Relaxed structures: MgCdZn2O4

A uniaxial stress strained MgCdZn2O4 along [001]. Positive strain is tensile. Indices refer to the conventional cell of the ordered crystal (Pm). The atoms and the rest of the lattice relaxed, so that the only stress is the imposed one.

MgCdZn2O4 (Pm), -1% uniaxial strain along [001], relaxed in LDA (VASP):
{"group": "Pm", "cell": {"a": 5.309, "b": 3.287, "c": 11.374, "beta": 90.49}, "sites": [["Cd", "1a", 0.0026, 0, 0.9195], ["Cd", "1a", 0.0074, 0, 0.4195], ["Mg", "1a", 0.4991, 0, 0.5882], ["Mg", "1b", 0.5006, 0.5, 0.3295], ["O", "1a", 0.4132, 0, 0.9171], ["O", "1a", 0.4174, 0, 0.4178], ["O", "1a", 0.8661, 0, 0.0964], ["O", "1a", 0.8687, 0, 0.5963], ["O", "1b", 0.3719, 0.5, 0.1645], ["O", "1b", 0.3729, 0.5, 0.665], ["O", "1b", 0.8599, 0.5, 0.8199], ["O", "1b", 0.8634, 0.5, 0.32], ["Zn", "1a", 0.4974, 0, 0.0864], ["Zn", "1b", 0.0016, 0.5, 0.1649], ["Zn", "1b", 0.0036, 0.5, 0.6657], ["Zn", "1b", 0.4968, 0.5, 0.8293]]}

MgCdZn2O4 (Pm), +1% uniaxial strain along [001], relaxed in LDA (VASP):
{"group": "Pm", "cell": {"a": 5.27, "b": 3.26, "c": 11.604, "beta": 90.48}, "sites": [["Cd", "1a", 0.0034, 0, 0.4206], ["Cd", "1a", 0.9991, 0, 0.9205], ["Mg", "1a", 0.4981, 0, 0.5874], ["Mg", "1b", 0.4991, 0.5, 0.3291], ["O", "1a", 0.4144, 0, 0.9183], ["O", "1a", 0.4182, 0, 0.419], ["O", "1a", 0.8679, 0, 0.0949], ["O", "1a", 0.8707, 0, 0.5948], ["O", "1b", 0.3741, 0.5, 0.1658], ["O", "1b", 0.3753, 0.5, 0.6664], ["O", "1b", 0.8619, 0.5, 0.8184], ["O", "1b", 0.8653, 0.5, 0.3184], ["Zn", "1a", 0.4959, 0, 0.0854], ["Zn", "1b", 0.0007, 0.5, 0.1657], ["Zn", "1b", 0.003, 0.5, 0.6668], ["Zn", "1b", 0.4953, 0.5, 0.8285]]}

MgCdZn2O4 (Pm), +2% uniaxial strain along [001], relaxed in LDA (VASP):
{"group": "Pm", "cell": {"a": 5.248, "b": 3.247, "c": 11.719, "beta": 90.48}, "sites": [["Cd", "1a", 0.0013, 0, 0.421], ["Cd", "1a", 0.9974, 0, 0.9209], ["Mg", "1a", 0.4974, 0, 0.5871], ["Mg", "1b", 0.4982, 0.5, 0.3288], ["O", "1a", 0.4152, 0, 0.9188], ["O", "1a", 0.4187, 0, 0.4196], ["O", "1a", 0.8689, 0, 0.0941], ["O", "1a", 0.8718, 0, 0.5942], ["O", "1b", 0.3752, 0.5, 0.1663], ["O", "1b", 0.3765, 0.5, 0.667], ["O", "1b", 0.8631, 0.5, 0.8178], ["O", "1b", 0.8663, 0.5, 0.3178], ["Zn", "1a", 0.4951, 0, 0.085], ["Zn", "1b", 0.0001, 0.5, 0.1661], ["Zn", "1b", 0.0025, 0.5, 0.6673], ["Zn", "1b", 0.4946, 0.5, 0.8282]]}

MgCdZn2O4 (Pm), +2% uniaxial strain along [001], other dimensions held, relaxed in LDA (VASP):
{"group": "Pm", "cell": {"a": 5.291, "b": 3.273, "c": 11.719, "beta": 90.5}, "sites": [["Cd", "1a", 0.0024, 0, 0.4206], ["Cd", "1a", 0.9979, 0, 0.9205], ["Mg", "1a", 0.4981, 0, 0.5874], ["Mg", "1b", 0.4993, 0.5, 0.3289], ["O", "1a", 0.414, 0, 0.9184], ["O", "1a", 0.4179, 0, 0.4192], ["O", "1a", 0.8684, 0, 0.0944], ["O", "1a", 0.8719, 0, 0.5945], ["O", "1b", 0.3743, 0.5, 0.1658], ["O", "1b", 0.3756, 0.5, 0.6669], ["O", "1b", 0.8625, 0.5, 0.8183], ["O", "1b", 0.8661, 0.5, 0.3182], ["Zn", "1a", 0.4957, 0, 0.0851], ["Zn", "1b", 0.0001, 0.5, 0.1659], ["Zn", "1b", 0.0027, 0.5, 0.6673], ["Zn", "1b", 0.4956, 0.5, 0.8285]]}
